Relaxed structures from a DFT study of Ti on Nb's site in LiNbO3 (R3c)

They can include metastable forms and reference structures, such as a clean host or a free molecule. Learned potentials proposed many of the starting structures, and made any amorphous part.

A periodic cell (Li38Nb37O114Ti, charge +3), relaxed in r2SCAN:
190
Lattice="7.7065 10.3818 4.6279 12.8441 -1.4831 -4.6279 -5.1376 11.8649 -4.6279" pbc="T T T"
O 8.381 8.947 -7.712
O 5.937 10.387 -7.732
O 8.617 11.781 -7.531
Li 10.278 8.829 -7.106
Li 7.674 13.491 -6.992
Li 4.931 8.77 -6.938
Ti 7.3 9.998 -6.638
Nb 10.283 5.971 -6.261
Nb 2.541 10.376 -6.251
Nb 10.313 14.886 -6.256
O 8.807 11.297 -6.153
O 7.541 11.663 -5.532
O 12.155 3.023 -5.356
O 9.275 4.605 -5.365
O 4.411 7.454 -5.375
O 9.575 7.585 -5.419
O 6.646 8.916 -5.411
O 1.55 9.022 -5.353
O 11.723 9.078 -5.365
O -0.904 10.213 -5.356
O 4.219 10.2 -5.378
O 1.876 11.928 -5.364
O 12.142 11.954 -5.366
O 4.123 13.443 -5.356
O 6.819 14.523 -5.397
O 11.981 14.679 -5.367
O 9.584 16.413 -5.379
O 11.848 17.919 -5.354
O 6.81 5.759 -5.349
O 11.918 5.79 -5.338
O 9.324 13.588 -5.3
Li 10.281 3.006 -4.654
Li 0.068 11.8 -4.657
Li 2.55 7.403 -4.622
Li 7.697 7.433 -4.632
Li 12.908 7.408 -4.646
Li 7.687 16.318 -4.641
Li 12.823 16.321 -4.629
Li 4.928 11.835 -4.492
Li 10.357 12.055 -4.521
Nb -2.339 13.396 -4.073
Nb 10.167 0.064 -4.011
Nb 7.75 4.461 -3.958
Nb 15.358 17.708 -3.996
Nb 12.844 4.46 -3.92
Nb 10.338 8.744 -3.861
Nb 0.009 8.897 -3.926
Nb 5.117 8.88 -3.935
Nb 2.524 13.349 -3.927
Nb 7.773 13.418 -3.902
Nb 12.861 13.379 -3.932
Nb 10.26 17.763 -3.915
O 10.886 10.424 -3.151
O 6.051 13.093 -3.156
O 8.552 -0.171 -3.069
O 5.809 1.549 -3.083
O 8.705 3.077 -3.056
O 13.862 3.112 -3.053
O 6.034 4.29 -3.059
O 8.406 5.982 -3.054
O 6.126 7.538 -3.056
O -1.696 8.7 -3.068
O 3.437 8.71 -3.067
O 8.583 8.73 -3.122
O 13.698 8.695 -3.07
O 5.798 10.443 -3.098
O 16.08 10.439 -3.072
O 8.731 11.979 -3.094
O 13.833 11.983 -3.053
O 0.843 13.17 -3.054
O 11.191 13.173 -3.056
O 16.306 13.164 -3.066
O 3.245 14.885 -3.054
O 0.998 16.437 -3.064
O 6.142 16.414 -3.052
O 3.466 17.613 -3.054
O 13.72 17.619 -3.058
O 10.897 19.339 -3.051
O 10.952 1.477 -3.034
O 3.548 3.07 -3.033
O 11.178 4.227 -3.037
O 3.242 5.98 -3.046
O 13.523 5.997 -3.04
O 11.241 7.428 -2.98
O 0.973 7.534 -3.046
O 0.63 10.457 -3.036
O -1.676 11.99 -2.999
O 3.529 11.999 -3.049
O -1.864 14.901 -3.042
O 8.415 14.894 -3.001
O 13.546 14.9 -3.043
O 11.27 16.42 -3.044
O 16.387 16.441 -3.048
O 8.588 17.607 -3.031
Li 7.703 10.384 -2.384
Li 7.673 1.47 -2.316
Li 0.003 5.921 -2.306
Li 15.414 5.938 -2.326
Li 5.129 5.981 -2.327
Li 2.546 10.376 -2.31
Li 12.803 10.369 -2.344
Li 5.155 14.796 -2.34
Li 10.301 14.824 -2.267
Li 15.425 14.821 -2.316
Li 0.019 14.864 -2.287
Li 7.697 19.284 -2.316
Li 10.268 5.846 -2.234
Nb 5.197 3.061 -1.7
Nb 10.244 2.93 -1.612
Nb -0.031 2.956 -1.601
Nb 2.573 7.413 -1.618
Nb 7.709 7.424 -1.623
Nb 12.889 7.401 -1.568
Nb 17.955 7.41 -1.62
Nb 10.257 11.844 -1.624
Nb -0.033 11.892 -1.603
Nb 5.145 11.857 -1.619
Nb 15.357 11.855 -1.649
Nb 2.595 16.285 -1.639
Nb 7.688 16.341 -1.576
Nb 12.837 16.293 -1.591
Nb 5.134 20.769 -1.608
O 6.816 2.794 -0.753
O 6.714 6.059 -0.755
O 4.246 7.234 -0.752
O 1.884 8.969 -0.756
O 7.023 8.96 -0.758
O 17.264 8.967 -0.781
O 11.953 11.65 -0.789
O 6.821 11.691 -0.759
O 17.087 11.696 -0.753
O 4.483 13.42 -0.771
O 1.871 17.849 -0.752
O 1.661 20.572 -0.759
O 1.888 0.074 -0.713
O 4.216 1.584 -0.74
O 1.632 2.755 -0.657
O 4.444 4.496 -0.742
O 9.62 4.476 -0.726
O 11.87 6.041 -0.711
O 1.55 6.069 -0.741
O 9.379 7.216 -0.738
O 14.546 7.254 -0.715
O 12.149 8.945 -0.748
O 4.132 10.517 -0.745
O 9.284 10.484 -0.747
O 14.425 10.492 -0.742
O 19.56 10.477 -0.706
O 1.622 11.684 -0.724
O 9.596 13.384 -0.736
O 14.739 13.403 -0.746
O 1.583 14.947 -0.747
O 11.849 14.93 -0.727
O 6.715 14.95 -0.724
O 4.244 16.149 -0.728
O 9.368 16.13 -0.712
O 6.994 17.871 -0.723
O 4.137 19.412 -0.736
Li 12.837 13.314 -0.056
Li 2.537 4.49 -0.002
Li 7.717 4.466 0.002
Li 5.132 8.903 -0.014
Li 10.268 8.889 0.009
Li 15.4 8.881 0.016
Li 2.587 13.337 -0.02
Li 7.704 13.341 0.007
Li 5.133 17.815 0.004
Nb 5.157 5.942 0.694
Nb 10.291 5.933 0.717
Nb 2.55 10.369 0.699
Nb 7.695 10.378 0.689
Nb 12.824 10.38 0.693
Nb 5.139 14.834 0.706
Nb 10.261 14.821 0.712
O 3.468 5.779 1.562
O 5.821 7.48 1.567
O 10.956 7.475 1.587
O 3.545 9.01 1.564
O 8.693 9.031 1.582
O 13.805 9.021 1.582
O 6.022 10.197 1.56
O 11.153 10.209 1.574
O 8.368 11.918 1.587
O 6.119 13.467 1.597
O 8.599 14.629 1.604
O 5.803 16.379 1.611
Li 10.246 11.851 2.218
Li 7.704 7.426 2.273
Li 5.113 11.843 2.253
Li 7.712 10.336 4.337

A periodic cell (Li38Nb37O114Ti, atomic moments summing to 0.8 μB), relaxed in r2SCAN:
190
Lattice="7.7065 10.3818 4.6279 12.8441 -1.4831 -4.6279 -5.1376 11.8649 -4.6279" pbc="T T T"
Li 7.714 10.402 -9.221
O 6.109 10.506 -7.667
O 8.583 11.66 -7.663
O 8.38 8.972 -7.607
Li 10.289 8.861 -7.011
Li 5.138 8.895 -6.92
Li 7.716 13.307 -6.921
Ti 7.528 10.39 -6.327
Nb 10.273 5.938 -6.238
Nb 2.557 10.387 -6.239
Nb 10.279 14.838 -6.237
O 12.159 3.028 -5.366
O 9.281 4.577 -5.363
O 6.814 5.764 -5.36
O 11.95 5.763 -5.359
O 4.45 7.475 -5.366
O 9.594 7.495 -5.37
O 1.57 9.017 -5.368
O 6.681 9.072 -5.379
O 11.774 9.057 -5.385
O -0.898 10.202 -5.362
O 4.221 10.22 -5.354
O 1.869 11.923 -5.363
O 7.064 11.882 -5.367
O 12.154 11.938 -5.366
O 4.137 13.463 -5.363
O 9.291 13.483 -5.354
O 6.806 14.63 -5.363
O 11.956 14.664 -5.36
O 9.593 16.38 -5.363
O 11.856 17.921 -5.359
O 9.293 10.293 -5.309
Li 7.699 7.466 -4.666
Li 10.274 2.977 -4.624
Li 2.573 7.416 -4.623
Li 12.839 7.429 -4.633
Li -0.018 11.868 -4.621
Li 5.145 11.857 -4.616
Li 10.288 11.913 -4.631
Li 7.707 16.297 -4.62
Li 12.855 16.323 -4.615
Nb 10.255 0.015 -3.935
Nb 12.852 4.449 -3.924
Nb 7.702 4.459 -3.922
Nb 0.006 8.891 -3.934
Nb 5.162 8.91 -3.944
Nb 10.294 8.866 -3.903
Nb 7.697 13.308 -3.944
Nb -2.615 13.351 -3.901
Nb 2.567 13.351 -3.927
Nb 12.848 13.359 -3.923
Nb 10.279 17.794 -3.918
Nb 15.421 17.838 -3.89
O 8.585 -0.172 -3.052
O 10.954 1.537 -3.051
O 8.699 3.089 -3.052
O 0.995 7.532 -3.054
O 6.138 7.54 -3.057
O -1.675 8.707 -3.061
O 3.471 8.714 -3.059
O 8.594 8.743 -3.064
O 13.724 8.712 -3.055
O 16.089 10.44 -3.051
O 8.711 11.961 -3.055
O 13.835 11.986 -3.051
O 0.878 13.169 -3.05
O 6.022 13.155 -3.056
O 11.171 13.167 -3.05
O 16.301 13.172 -3.05
O 8.372 14.864 -3.054
O 6.126 16.431 -3.052
O 5.817 1.542 -3.048
O 3.559 3.087 -3.047
O 13.834 3.085 -3.045
O 6.031 4.274 -3.05
O 11.171 4.265 -3.046
O 3.256 5.984 -3.05
O 8.398 5.996 -3.048
O 13.532 5.987 -3.04
O 11.268 7.508 -3.041
O 0.669 10.433 -3.042
O 5.812 10.444 -3.038
O 10.964 10.424 -3.047
O -1.603 11.98 -3.045
O 3.548 11.988 -3.042
O -1.893 14.891 -3.044
O 3.246 14.887 -3.048
O 13.534 14.891 -3.044
O 0.992 16.442 -3.047
O 11.267 16.429 -3.048
O 16.404 16.447 -3.041
O 3.46 17.62 -3.047
O 8.6 17.612 -3.05
O 13.733 17.621 -3.046
O 10.956 19.339 -3.043
Li 7.697 1.49 -2.307
Li 0.001 5.935 -2.306
Li 5.141 5.936 -2.31
Li 10.275 5.916 -2.296
Li 15.418 5.934 -2.302
Li 2.566 10.373 -2.314
Li 7.7 10.384 -2.315
Li 12.848 10.378 -2.308
Li -0.004 14.842 -2.312
Li 5.134 14.826 -2.311
Li 10.266 14.824 -2.314
Li 15.416 14.839 -2.306
Li 7.703 19.274 -2.309
Nb -0.005 2.968 -1.612
Nb 5.125 2.96 -1.601
Nb 10.271 2.963 -1.612
Nb 2.58 7.425 -1.621
Nb 7.704 7.418 -1.616
Nb 12.858 7.407 -1.597
Nb 17.989 7.416 -1.604
Nb -0.009 11.89 -1.627
Nb 5.133 11.867 -1.607
Nb 10.275 11.859 -1.613
Nb 15.403 11.871 -1.614
Nb 2.564 16.33 -1.6
Nb 7.706 16.299 -1.619
Nb 12.842 16.317 -1.607
Nb 5.133 20.771 -1.608
O 1.88 0.063 -0.732
O 4.137 1.608 -0.729
O 1.667 2.788 -0.725
O 6.811 2.79 -0.734
O 4.456 4.515 -0.733
O 9.591 4.504 -0.734
O 11.857 6.048 -0.728
O 1.579 6.062 -0.737
O 6.719 6.059 -0.735
O 4.25 7.244 -0.734
O 9.384 7.237 -0.74
O 14.531 7.243 -0.73
O 12.16 8.95 -0.736
O 1.883 8.958 -0.738
O 7.024 8.958 -0.736
O 17.294 8.961 -0.737
O 4.135 10.506 -0.733
O 9.284 10.5 -0.73
O 14.419 10.504 -0.737
O 19.552 10.506 -0.732
O 1.649 11.679 -0.729
O 6.81 11.687 -0.731
O 11.954 11.683 -0.74
O 17.086 11.693 -0.737
O 4.448 13.409 -0.735
O 9.59 13.397 -0.737
O 14.727 13.41 -0.736
O 6.708 14.945 -0.734
O 11.85 14.95 -0.736
O 1.574 14.954 -0.735
O 4.245 16.14 -0.733
O 9.381 16.13 -0.739
O 7.024 17.845 -0.741
O 1.893 17.863 -0.723
O 4.14 19.418 -0.715
O 1.678 20.6 -0.713
Li 7.705 4.45 0.009
Li 2.571 4.452 0.005
Li 5.138 8.905 0.008
Li 10.275 8.896 0.01
Li 15.412 8.903 0.01
Li 2.562 13.347 0.004
Li 7.705 13.347 0.007
Li 12.842 13.349 0.009
Li 5.136 17.802 0.007
Nb 5.137 5.938 0.704
Nb 10.273 5.932 0.705
Nb 2.566 10.377 0.705
Nb 7.707 10.381 0.705
Nb 12.838 10.384 0.704
Nb 5.135 14.835 0.703
Nb 10.274 14.83 0.702
O 3.461 5.761 1.577
O 5.824 7.477 1.587
O 10.955 7.472 1.583
O 3.559 9.021 1.584
O 8.695 9.016 1.583
O 13.828 9.017 1.574
O 6.029 10.202 1.581
O 11.162 10.206 1.579
O 8.388 11.921 1.582
O 6.126 13.468 1.58
O 8.597 14.651 1.578
O 5.817 16.371 1.587
Li 7.708 7.416 2.337
Li 5.133 11.864 2.316
Li 10.274 11.867 2.33

A periodic cell (Li38Nb37O114Ti, charge +2, atomic moments summing to 0.8 μB), relaxed in r2SCAN:
190
Lattice="7.7065 10.3818 4.6279 12.8441 -1.4831 -4.6279 -5.1376 11.8649 -4.6279" pbc="T T T"
O 6.053 10.497 -7.686
O 8.306 9.016 -7.605
O 8.876 11.56 -7.293
Li 10.276 8.886 -7.096
Li 5.056 8.836 -6.931
Li 7.649 13.462 -6.808
Nb 10.307 5.987 -6.259
Ti 7.298 10.356 -6.328
Nb 2.571 10.377 -6.225
O 9.272 10.948 -6.164
Nb 10.29 14.844 -6.227
O 9.296 4.609 -5.358
O 6.83 5.775 -5.351
O 9.593 7.582 -5.39
O 11.734 9.084 -5.364
O -0.885 10.196 -5.352
O 6.983 11.896 -5.372
O 12.172 11.938 -5.363
O 6.803 14.638 -5.358
O 9.607 16.384 -5.351
O 12.175 3.028 -5.346
O 11.937 5.792 -5.322
O 4.445 7.463 -5.338
O 1.577 9.011 -5.347
O 6.674 9.02 -5.33
O 4.238 10.202 -5.342
O 1.911 11.926 -5.349
O 4.143 13.469 -5.347
O 9.275 13.507 -5.346
O 11.964 14.658 -5.346
O 11.86 17.911 -5.34
Li 10.302 2.999 -4.629
Li 2.576 7.398 -4.609
Li 12.904 7.416 -4.621
Li 7.699 7.477 -4.636
Li 0.108 11.776 -4.62
Li 5.124 11.865 -4.591
Li 10.359 12.015 -4.551
Li 7.713 16.283 -4.593
Li 12.865 16.323 -4.603
Nb -2.223 13.395 -4.141
Nb 10.21 0.075 -3.965
Nb 7.793 4.487 -3.968
Nb 12.854 4.451 -3.896
Nb 0.033 8.873 -3.924
Nb 5.132 8.904 -3.896
Nb 7.674 13.303 -3.928
Nb 2.586 13.356 -3.898
Nb 12.868 13.372 -3.915
Nb 10.287 17.769 -3.89
Nb 15.394 17.842 -3.874
Nb 10.351 8.745 -3.848
O 5.842 1.56 -3.089
O 6.055 4.33 -3.063
O -1.675 8.715 -3.055
O 8.603 8.738 -3.093
O 10.904 10.424 -3.139
O -1.512 11.96 -3.111
O 8.706 11.951 -3.083
O 11.18 13.159 -3.057
O 8.582 -0.173 -3.041
O 10.963 1.54 -3.032
O 3.579 3.076 -3.037
O 8.705 3.096 -3.048
O 13.842 3.08 -3.027
O 11.172 4.263 -3.032
O 3.26 5.981 -3.034
O 8.425 6.001 -3.037
O 13.54 5.981 -3.005
O 11.266 7.432 -2.967
O 0.991 7.509 -3.031
O 6.144 7.549 -3.031
O 3.448 8.711 -3.034
O 13.705 8.69 -3.048
O 0.689 10.411 -3.023
O 5.805 10.435 -3.009
O 16.085 10.435 -3.04
O 3.555 11.991 -3.018
O 13.843 11.981 -3.037
O 0.898 13.175 -3.036
O 6.013 13.158 -3.028
O 16.311 13.175 -3.032
O -1.843 14.883 -3.042
O 3.261 14.895 -3.03
O 8.356 14.856 -3.043
O 13.546 14.891 -3.027
O 1.01 16.445 -3.033
O 6.122 16.43 -3.021
O 11.275 16.412 -3.023
O 16.403 16.477 -3.016
O 3.471 17.628 -3.02
O 8.608 17.601 -3.03
O 13.712 17.617 -3.031
O 10.95 19.332 -3.027
Li 7.708 1.47 -2.29
Li 0.013 5.908 -2.288
Li 15.437 5.92 -2.296
Li 5.14 6.004 -2.308
Li 2.572 10.373 -2.287
Li 7.706 10.371 -2.321
Li 12.82 10.37 -2.327
Li 5.136 14.825 -2.284
Li 10.262 14.804 -2.309
Li 0.049 14.853 -2.261
Li 15.429 14.852 -2.325
Li 7.707 19.266 -2.295
Li 10.279 5.873 -2.213
Nb 5.266 3.103 -1.724
Nb -0.004 2.956 -1.581
Nb 10.257 2.972 -1.59
Nb 2.579 7.412 -1.596
Nb 7.718 7.425 -1.601
Nb 17.968 7.412 -1.595
Nb 10.264 11.842 -1.622
Nb -0.007 11.884 -1.613
Nb 5.137 11.866 -1.577
Nb 15.378 11.867 -1.619
Nb 2.584 16.338 -1.581
Nb 7.707 16.286 -1.6
Nb 12.846 16.311 -1.578
Nb 5.143 20.775 -1.58
Nb 12.905 7.394 -1.543
O 4.293 1.569 -0.794
O 11.953 11.643 -0.775
O 6.845 2.806 -0.739
O 4.465 4.492 -0.725
O 9.601 4.518 -0.715
O 11.882 6.046 -0.679
O 1.566 6.06 -0.714
O 6.729 6.064 -0.726
O 4.257 7.228 -0.727
O 9.392 7.239 -0.718
O 14.565 7.25 -0.693
O 1.892 8.95 -0.719
O 12.169 8.94 -0.722
O 7.036 8.96 -0.726
O 17.296 8.964 -0.735
O 4.132 10.506 -0.708
O 9.285 10.487 -0.728
O 14.436 10.494 -0.724
O 19.592 10.486 -0.678
O 1.645 11.668 -0.714
O 6.816 11.689 -0.712
O 17.101 11.7 -0.74
O 4.459 13.409 -0.7
O 9.602 13.377 -0.734
O 14.742 13.414 -0.728
O 6.717 14.941 -0.697
O 11.868 14.932 -0.719
O 1.584 14.958 -0.721
O 4.255 16.142 -0.703
O 9.39 16.11 -0.725
O 7.034 17.838 -0.724
O 1.9 17.861 -0.704
O 4.146 19.443 -0.679
O 1.671 20.574 -0.723
O 1.891 0.077 -0.649
O 1.669 2.748 -0.631
Li 12.849 13.317 -0.06
Li 2.561 4.484 0.026
Li 5.139 8.902 0.013
Li 10.281 8.897 0.031
Li 15.426 8.893 0.039
Li 2.572 13.345 0.002
Li 7.718 13.336 0.025
Li 5.138 17.811 0.006
Li 7.727 4.468 0.053
Nb 5.155 5.939 0.722
Nb 10.288 5.941 0.737
Nb 2.561 10.374 0.722
Nb 7.703 10.377 0.718
Nb 12.848 10.38 0.713
Nb 5.144 14.834 0.732
Nb 10.285 14.827 0.712
O 3.469 5.748 1.582
O 5.825 7.477 1.593
O 10.954 7.482 1.615
O 3.554 9.013 1.599
O 8.704 9.033 1.615
O 13.83 9.02 1.597
O 6.03 10.2 1.59
O 11.171 10.215 1.6
O 8.389 11.921 1.602
O 6.135 13.473 1.628
O 8.624 14.623 1.615
O 5.816 16.386 1.623
Li 10.27 11.868 2.163
Li 5.123 11.854 2.294
Li 7.706 7.426 2.355
Li 7.684 10.317 4.545

A periodic cell (Li16Nb15O48Ti, charge +1), relaxed in r2SCAN:
80
Lattice="-5.1376 -8.8986 0 -10.2753 0 0 -5.1376 -2.9662 -9.2559" pbc="T T T"
Li -7.871 -7.484 -9.229
Li -12.839 -7.411 -9.201
Li -10.196 -3.002 -9.215
Nb -15.563 -6.15 -8.795
Nb -17.769 -10.42 -8.707
Nb -12.806 -10.4 -8.473
Nb -10.287 -5.899 -8.529
O -19.583 -11.197 -7.791
O -17.365 -8.892 -7.67
O -12.178 -8.795 -7.658
O -9.29 -7.286 -7.667
O -14.43 -7.18 -7.67
O -6.797 -6.078 -7.65
O -14.504 -3.811 -7.692
O -11.787 -2.871 -7.684
O -14.525 -10.544 -7.648
O -11.954 -6.066 -7.642
O -9.564 -4.388 -7.649
O -6.733 -2.803 -7.541
Li -15.408 -8.894 -6.893
Li -12.79 -4.376 -6.859
Li -7.665 -4.427 -6.934
Li -10.382 -8.749 -6.828
Nb -12.872 -7.361 -6.225
Nb -7.722 -7.402 -6.23
Nb -10.264 -2.947 -6.219
Ti -5.154 -2.992 -6.095
O -16.107 -10.314 -5.352
O -10.917 -10.28 -5.393
O -8.702 -8.783 -5.379
O -13.86 -8.745 -5.372
O -16.318 -7.598 -5.365
O -11.186 -7.571 -5.353
O -8.409 -5.878 -5.334
O -13.557 -5.834 -5.345
O -6.117 -4.357 -5.325
O -11.294 -4.292 -5.341
O -8.6 -3.143 -5.322
O -13.824 -3.123 -5.208
Li -12.855 -10.356 -4.683
Li -10.32 -5.903 -4.733
Li -17.982 -10.384 -4.64
Li -15.404 -5.949 -4.614
Nb -10.3 -8.992 -3.987
Nb -7.634 -4.445 -3.963
Nb -15.422 -8.886 -3.923
Nb -12.879 -4.405 -3.897
O -11.95 -9.093 -3.085
O -9.547 -7.384 -3.06
O -9.27 -1.354 -3.067
O -6.814 -9.092 -3.029
O -14.76 -7.348 -3.031
O -11.863 -5.814 -3.043
O -6.739 -5.822 -3.006
O -4.239 -4.651 -2.953
O -9.377 -4.611 -3.025
O -12.139 -2.906 -2.993
O -7.001 -2.916 -3.033
O -4.148 -1.353 -3.004
Li -10.253 -2.922 -2.504
Li -12.871 -7.439 -2.426
Li -7.648 -7.468 -2.273
Li -5.125 -2.986 -2.253
Nb -10.145 -6.011 -1.814
Nb -5.181 -5.931 -1.575
Nb -7.694 -1.5 -1.631
Nb -2.587 -1.476 -1.593
O -13.477 -8.816 -0.848
O -11.217 -7.337 -0.752
O -8.368 -8.842 -0.692
O -6.169 -7.309 -0.704
O -8.636 -6.096 -0.712
O -11.062 -4.489 -0.7
O -5.843 -4.39 -0.697
O -8.735 -2.815 -0.706
O -3.568 -2.848 -0.718
O -6.024 -1.662 -0.724
O -11.161 -1.649 -0.692
O -13.827 -6.182 -0.603
Li -15.413 -8.904 -0.128

A periodic cell (Li38Nb37O114Ti, charge +3), relaxed in r2SCAN:
190
Lattice="7.7065 10.3818 4.6279 12.8441 -1.4831 -4.6279 -5.1376 11.8649 -4.6279" pbc="T T T"
O 6.138 10.5 -7.675
O 8.767 11.226 -7.563
Li 5.131 8.845 -6.967
Li 10.646 8.818 -6.986
O 9.041 9.986 -6.853
Li 7.638 13.493 -6.794
Nb 10.279 5.962 -6.279
Nb 2.595 10.341 -6.268
Nb 10.233 14.821 -6.244
Ti 7.206 10.519 -6.136
O 9.585 7.575 -5.47
O 12.147 3.035 -5.364
O 9.27 4.599 -5.378
O 6.817 5.765 -5.372
O 4.437 7.471 -5.353
O 1.592 9.002 -5.366
O 6.636 9.026 -5.35
O 11.806 9.056 -5.395
O -0.891 10.185 -5.363
O 9.172 10.377 -5.444
O 1.884 11.917 -5.372
O 12.153 11.912 -5.36
O 4.13 13.471 -5.377
O 9.208 13.466 -5.39
O 11.914 14.595 -5.375
O 11.861 17.914 -5.352
O 11.919 5.784 -5.346
O 4.235 10.231 -5.343
O 6.835 12.041 -5.317
O 6.788 14.695 -5.344
O 9.601 16.371 -5.347
Li 12.867 7.438 -4.65
Li 7.685 7.471 -4.686
Li 10.274 2.995 -4.634
Li 2.584 7.385 -4.606
Li 0.054 11.772 -4.642
Li 10.28 11.953 -4.633
Li 12.662 16.224 -4.648
Li 7.702 16.322 -4.61
Li 5.066 11.912 -4.528
Nb 15.239 17.466 -4.209
Nb -2.289 13.354 -4.118
Nb 10.246 0.064 -3.951
Nb 7.761 4.481 -3.965
Nb 2.544 13.256 -3.995
Nb 12.825 4.468 -3.919
Nb 10.284 8.827 -3.929
Nb 0.062 8.867 -3.937
Nb 5.118 8.897 -3.892
Nb 12.839 13.346 -3.915
Nb 7.674 13.357 -3.891
Nb 10.26 17.791 -3.919
O 5.83 1.548 -3.094
O 3.561 3.069 -3.051
O 8.697 3.098 -3.066
O 6.035 4.31 -3.062
O 8.407 5.999 -3.054
O -1.649 8.672 -3.087
O 8.578 8.725 -3.1
O 13.716 8.706 -3.054
O 10.896 10.44 -3.134
O -1.461 11.97 -3.117
O 8.674 11.973 -3.079
O 11.155 13.165 -3.063
O 3.303 14.846 -3.072
O 13.522 14.891 -3.063
O 1.002 16.404 -3.081
O 11.286 16.44 -3.06
O 16.382 16.478 -3.066
O 8.603 -0.18 -3.048
O 10.973 1.546 -3.038
O 13.812 3.09 -3.04
O 11.147 4.272 -3.047
O 3.255 5.974 -3.034
O 13.519 5.991 -3.03
O 0.997 7.499 -3.039
O 6.115 7.54 -3.038
O 11.239 7.516 -3.033
O 3.433 8.708 -3.038
O 0.703 10.41 -3.038
O 5.797 10.441 -3.013
O 16.093 10.427 -3.03
O 3.556 11.985 -3.045
O 13.831 11.973 -3.039
O 0.912 13.188 -3.04
O 6.02 13.185 -2.986
O 16.292 13.164 -3.041
O -1.916 14.855 -3.046
O 8.388 14.898 -3.043
O 6.128 16.431 -3.037
O 3.453 17.611 -3.03
O 8.604 17.62 -3.037
O 13.775 17.652 -3.024
O 10.969 19.345 -3.043
Li 7.708 1.479 -2.352
Li -0.001 5.916 -2.308
Li 10.27 5.922 -2.268
Li 15.423 5.922 -2.311
Li 5.136 5.987 -2.31
Li 2.577 10.354 -2.274
Li 7.701 10.371 -2.319
Li 12.807 10.368 -2.338
Li -0.029 14.849 -2.278
Li 5.2 14.805 -2.292
Li 10.276 14.827 -2.304
Li 15.405 14.82 -2.301
Li 7.693 19.272 -2.313
Nb 5.224 3.077 -1.715
Nb 2.632 16.108 -1.746
Nb -0.009 2.981 -1.6
Nb 10.256 2.989 -1.597
Nb 2.569 7.403 -1.592
Nb 7.705 7.428 -1.615
Nb 12.862 7.413 -1.586
Nb 17.988 7.413 -1.586
Nb 0.042 11.893 -1.602
Nb 5.135 11.858 -1.573
Nb 10.261 11.853 -1.63
Nb 15.385 11.859 -1.613
Nb 7.707 16.301 -1.598
Nb 12.838 16.324 -1.597
Nb 5.15 20.756 -1.607
O 4.236 1.57 -0.792
O 6.822 2.799 -0.751
O 11.939 11.65 -0.773
O 1.568 14.908 -0.752
O 1.725 17.719 -0.782
O 1.897 0.063 -0.734
O 4.448 4.492 -0.738
O 9.563 4.52 -0.727
O 1.554 6.053 -0.721
O 6.709 6.067 -0.74
O 11.845 6.057 -0.724
O 4.245 7.221 -0.716
O 9.372 7.241 -0.725
O 14.532 7.241 -0.718
O 1.892 8.947 -0.716
O 17.311 8.948 -0.719
O 7.022 8.958 -0.729
O 12.154 8.95 -0.74
O 4.14 10.497 -0.704
O 9.269 10.495 -0.746
O 14.425 10.492 -0.73
O 19.548 10.504 -0.723
O 1.692 11.678 -0.716
O 6.807 11.696 -0.705
O 17.089 11.686 -0.718
O 4.439 13.409 -0.712
O 9.593 13.387 -0.739
O 14.731 13.407 -0.739
O 11.858 14.947 -0.732
O 6.695 14.957 -0.716
O 9.383 16.119 -0.723
O 4.214 16.152 -0.721
O 7.036 17.855 -0.744
O 1.626 2.743 -0.624
O 4.104 19.462 -0.63
O 1.694 20.595 -0.63
Li 7.688 4.473 -0.061
Li 12.837 13.318 -0.066
Li 2.526 4.465 0.025
Li 5.146 8.89 0.02
Li 10.261 8.899 0.006
Li 15.417 8.897 0.001
Li 2.576 13.321 0.043
Li 7.71 13.353 0.011
Li 5.178 17.816 0.012
Nb 5.134 5.925 0.716
Nb 10.274 5.922 0.716
Nb 2.571 10.362 0.732
Nb 7.711 10.389 0.707
Nb 12.844 10.376 0.702
Nb 5.126 14.822 0.721
Nb 10.281 14.826 0.705
O 3.458 5.728 1.586
O 5.829 7.457 1.604
O 10.937 7.464 1.611
O 3.573 9.015 1.616
O 8.711 9.022 1.578
O 13.834 9.017 1.582
O 6.049 10.182 1.611
O 11.167 10.189 1.584
O 8.389 11.919 1.601
O 6.119 13.47 1.605
O 8.61 14.627 1.602
O 5.793 16.38 1.593
Li 7.718 7.422 2.04
Li 10.278 11.847 2.177
Li 5.135 11.85 2.309
Li 7.684 10.435 4.471
